Relaxed structures: Sn6AlSi14Ge21

A second Al atom was put on Si sites at different distances from the first, in Al-doped Sn2Si5Ge7. All runs used one cell of 42 atoms, in which the atoms and the lattice relaxed.

Sn6AlSi14Ge21 (Cm), relaxed in r2SCAN:
{"group": "Cm", "cell": {"a": 6.975, "b": 12.076, "c": 23.404, "beta": 95.69}, "sites": [["Al", "2a", 0.1891, 0, 0.5671], ["Ge", "2a", 0.0184, 0.5, 0.5358], ["Ge", "2a", 0.0792, 0, 0.2383], ["Ge", "2a", 0.1554, 0.5, 0.9672], ["Ge", "2a", 0.2241, 0, 0.6723], ["Ge", "2a", 0.3014, 0.5, 0.3996], ["Ge", "2a", 0.3682, 0, 0.1037], ["Ge", "2a", 0.4421, 0.5, 0.831], ["Ge", "4b", 0.0086, 0.1699, 0.5358], ["Ge", "4b", 0.0797, 0.3333, 0.2393], ["Ge", "4b", 0.1559, 0.1664, 0.9672], ["Ge", "4b", 0.2232, 0.3333, 0.6698], ["Ge", "4b", 0.2991, 0.1659, 0.3996], ["Ge", "4b", 0.3676, 0.3332, 0.1035], ["Ge", "4b", 0.4445, 0.1675, 0.8311], ["Si", "2a", 0.0453, 0, 0.1363], ["Si", "2a", 0.1206, 0.5, 0.8638], ["Si", "2a", 0.3337, 0, 0.0004], ["Si", "2a", 0.4807, 0, 0.4325], ["Si", "4b", 0.0457, 0.3333, 0.1369], ["Si", "4b", 0.1217, 0.1662, 0.8638], ["Si", "4b", 0.1888, 0.3333, 0.5664], ["Si", "4b", 0.3333, 0.3332, 0.0001], ["Si", "4b", 0.476, 0.3318, 0.4325], ["Sn", "2a", 0.2632, 0.5, 0.286], ["Sn", "2a", 0.4057, 0.5, 0.7173], ["Sn", "4b", 0.2613, 0.1659, 0.286], ["Sn", "4b", 0.4058, 0.1667, 0.7174]]}

Sn6AlSi14Ge21 (Cm), relaxed in PBEsol:
{"group": "Cm", "cell": {"a": 6.963, "b": 12.053, "c": 23.369, "beta": 95.68}, "sites": [["Al", "2a", 0.1889, 0, 0.5667], ["Ge", "2a", 0.0188, 0.5, 0.5359], ["Ge", "2a", 0.079, 0, 0.2381], ["Ge", "2a", 0.1554, 0.5, 0.9672], ["Ge", "2a", 0.2241, 0, 0.672], ["Ge", "2a", 0.3016, 0.5, 0.3997], ["Ge", "2a", 0.3683, 0, 0.1037], ["Ge", "2a", 0.442, 0.5, 0.8311], ["Ge", "4b", 0.0084, 0.1701, 0.5359], ["Ge", "4b", 0.0797, 0.3332, 0.2393], ["Ge", "4b", 0.156, 0.1663, 0.9672], ["Ge", "4b", 0.2232, 0.3333, 0.6697], ["Ge", "4b", 0.2991, 0.1658, 0.3997], ["Ge", "4b", 0.3675, 0.3331, 0.1034], ["Ge", "4b", 0.4446, 0.1675, 0.8312], ["Si", "2a", 0.0452, 0, 0.1359], ["Si", "2a", 0.1205, 0.5, 0.8637], ["Si", "2a", 0.3338, 0, 0.0004], ["Si", "2a", 0.4809, 0, 0.4326], ["Si", "4b", 0.0457, 0.3333, 0.1368], ["Si", "4b", 0.1218, 0.1661, 0.8638], ["Si", "4b", 0.1887, 0.3333, 0.5663], ["Si", "4b", 0.3332, 0.3332, 0.9999], ["Si", "4b", 0.4759, 0.3317, 0.4325], ["Sn", "2a", 0.2636, 0.5, 0.2863], ["Sn", "2a", 0.4058, 0.5, 0.7175], ["Sn", "4b", 0.2613, 0.1657, 0.2863], ["Sn", "4b", 0.4059, 0.1667, 0.7176]]}

Sn6Al2Si13Ge21 (Cm), close pair, relaxed in r2SCAN:
{"group": "Cm", "cell": {"a": 7.003, "b": 12.119, "c": 23.325, "beta": 95.41}, "sites": [["Al", "2a", 0.1899, 0, 0.5648], ["Al", "2a", 0.4723, 0, 0.431], ["Ge", "2a", 0.0256, 0.5, 0.5386], ["Ge", "2a", 0.0791, 0, 0.2393], ["Ge", "2a", 0.1567, 0.5, 0.9677], ["Ge", "2a", 0.2292, 0, 0.6712], ["Ge", "2a", 0.3048, 0.5, 0.4012], ["Ge", "2a", 0.3666, 0, 0.1039], ["Ge", "2a", 0.4452, 0.5, 0.8308], ["Ge", "4b", 0.0101, 0.1706, 0.5346], ["Ge", "4b", 0.0762, 0.3349, 0.2398], ["Ge", "4b", 0.1564, 0.1665, 0.9675], ["Ge", "4b", 0.2286, 0.3322, 0.6701], ["Ge", "4b", 0.2903, 0.1696, 0.3999], ["Ge", "4b", 0.3666, 0.3331, 0.1043], ["Ge", "4b", 0.447, 0.167, 0.8313], ["Si", "2a", 0.0438, 0, 0.1367], ["Si", "2a", 0.1231, 0.5, 0.8637], ["Si", "2a", 0.3335, 0, 0.0002], ["Si", "4b", 0.0436, 0.3338, 0.1372], ["Si", "4b", 0.1234, 0.1663, 0.8635], ["Si", "4b", 0.1911, 0.3329, 0.5663], ["Si", "4b", 0.3335, 0.3332, 0.0003], ["Si", "4b", 0.4703, 0.3314, 0.4301], ["Sn", "2a", 0.2624, 0.5, 0.2873], ["Sn", "2a", 0.4091, 0.5, 0.7164], ["Sn", "4b", 0.2567, 0.1678, 0.2865], ["Sn", "4b", 0.4104, 0.1657, 0.7172]]}

Sn6Al2Si13Ge21 (Cm), close pair, relaxed in PBEsol:
{"group": "Cm", "cell": {"a": 6.996, "b": 12.106, "c": 23.256, "beta": 95.4}, "sites": [["Al", "2a", 0.1949, 0, 0.5689], ["Al", "2a", 0.4768, 0, 0.4361], ["Ge", "2a", 0.0099, 0, 0.0322], ["Ge", "2a", 0.0876, 0.5, 0.761], ["Ge", "2a", 0.1401, 0, 0.461], ["Ge", "2a", 0.2214, 0.5, 0.1689], ["Ge", "2a", 0.3, 0, 0.8962], ["Ge", "2a", 0.3624, 0.5, 0.5984], ["Ge", "2a", 0.4373, 0, 0.3294], ["Ge", "4b", 0.0102, 0.3335, 0.0324], ["Ge", "4b", 0.0905, 0.1648, 0.7602], ["Ge", "4b", 0.1566, 0.3291, 0.4654], ["Ge", "4b", 0.2195, 0.1669, 0.1683], ["Ge", "4b", 0.3001, 0.3331, 0.8958], ["Ge", "4b", 0.3771, 0.1695, 0.5998], ["Ge", "4b", 0.4377, 0.332, 0.3299], ["Si", "2a", 0.0435, 0, 0.1363], ["Si", "2a", 0.1231, 0.5, 0.8637], ["Si", "2a", 0.3333, 0, 0.0001], ["Si", "4b", 0.0433, 0.3337, 0.1366], ["Si", "4b", 0.1232, 0.1662, 0.8632], ["Si", "4b", 0.1971, 0.3313, 0.57], ["Si", "4b", 0.3332, 0.3331, 0], ["Si", "4b", 0.4751, 0.3327, 0.4338], ["Sn", "2a", 0.2569, 0.5, 0.2834], ["Sn", "2a", 0.4037, 0.5, 0.7123], ["Sn", "4b", 0.2559, 0.1654, 0.2825], ["Sn", "4b", 0.4101, 0.1678, 0.7133]]}

Sn6Al2Si13Ge21 (P1), far pair, relaxed in r2SCAN:
42
Lattice="6.0607 -3.4983 0.0127 6.0597 3.4966 0.023 -1.9519 1.2004 23.2271" pbc="T T T"
Ge 0.004 0.012 2.403
Ge 4.057 0.01 2.419
Ge 8.093 -0.002 2.43
Si 4.045 -2.324 3.183
Si 2.027 1.166 3.18
Si 6.072 1.173 3.182
Ge 4.064 -2.32 5.571
Ge 2.042 1.174 5.568
Ge 6.088 1.18 5.564
Sn 6.08 -1.149 6.657
Sn 4.064 2.335 6.655
Sn 8.094 2.335 6.676
Ge 6.08 -1.148 9.305
Ge 4.066 2.333 9.303
Ge 8.092 2.333 9.319
Si 0.015 0.024 10.041
Si 4.039 -0.005 10.061
Si 8.114 -0.005 10.074
Ge 0.022 0.055 12.448
Ge 4.025 -0.015 12.47
Ge 8.145 -0.018 12.485
Si 2.035 1.166 13.164
Al 6.079 1.172 13.195
Si 10.122 1.17 13.19
Ge 4.111 -2.311 15.575
Ge 2.058 1.18 15.568
Ge 6.123 1.223 15.647
Sn 2.088 -1.152 16.708
Sn 6.107 -1.123 16.704
Sn 4.057 2.342 16.699
Ge 2.148 -1.152 19.344
Ge 6.13 -1.082 19.35
Ge 4.058 2.345 19.338
Al 0.064 0.027 20.008
Si 4.113 0.039 20.029
Si 8.145 0.034 20.037
Ge 0.077 0.042 22.498
Ge 4.118 0.044 22.465
Ge 8.155 0.039 22.475
Si -1.943 1.204 23.216
Si 2.088 1.202 23.233
Si 6.134 1.209 23.244

Sn6Al2Si13Ge21 (P1), far pair, relaxed in PBEsol:
42
Lattice="6.051 -3.493 0.0144 6.0492 3.4899 0.0258 -1.9399 1.2021 23.1819" pbc="T T T"
Ge 0.002 0.012 2.395
Ge 4.049 0.009 2.413
Ge 8.08 -0.004 2.427
Si 2.023 1.162 3.169
Si 6.062 1.17 3.17
Si 10.087 1.169 3.198
Ge 4.062 -2.315 5.56
Ge 2.042 1.173 5.556
Ge 6.083 1.18 5.551
Sn 4.061 2.331 6.649
Sn 6.074 -1.144 6.652
Sn 8.084 2.331 6.673
Ge 6.075 -1.144 9.294
Ge 4.064 2.329 9.291
Ge 8.082 2.329 9.31
Si 0.019 0.027 10.022
Si 4.037 -0.004 10.046
Si 8.105 -0.005 10.061
Ge 0.025 0.058 12.427
Ge 4.021 -0.015 12.453
Ge 8.138 -0.019 12.47
Si 2.035 1.165 13.137
Al 6.073 1.171 13.164
Si 10.11 1.168 13.168
Ge 4.113 -2.304 15.547
Ge 2.057 1.18 15.539
Ge 6.121 1.227 15.615
Sn 2.095 -1.147 16.684
Sn 6.105 -1.113 16.679
Sn 4.056 2.34 16.672
Ge 2.154 -1.148 19.315
Ge 6.128 -1.078 19.319
Ge 4.056 2.342 19.305
Si 4.115 0.041 19.992
Si 8.138 0.035 20.001
Al 6.12 3.519 19.99
Ge 4.118 0.046 22.423
Ge 8.148 0.04 22.434
Ge 0.084 0.044 22.453
Si 4.117 -2.287 23.179
Si 2.092 1.202 23.185
Si 6.132 1.208 23.198
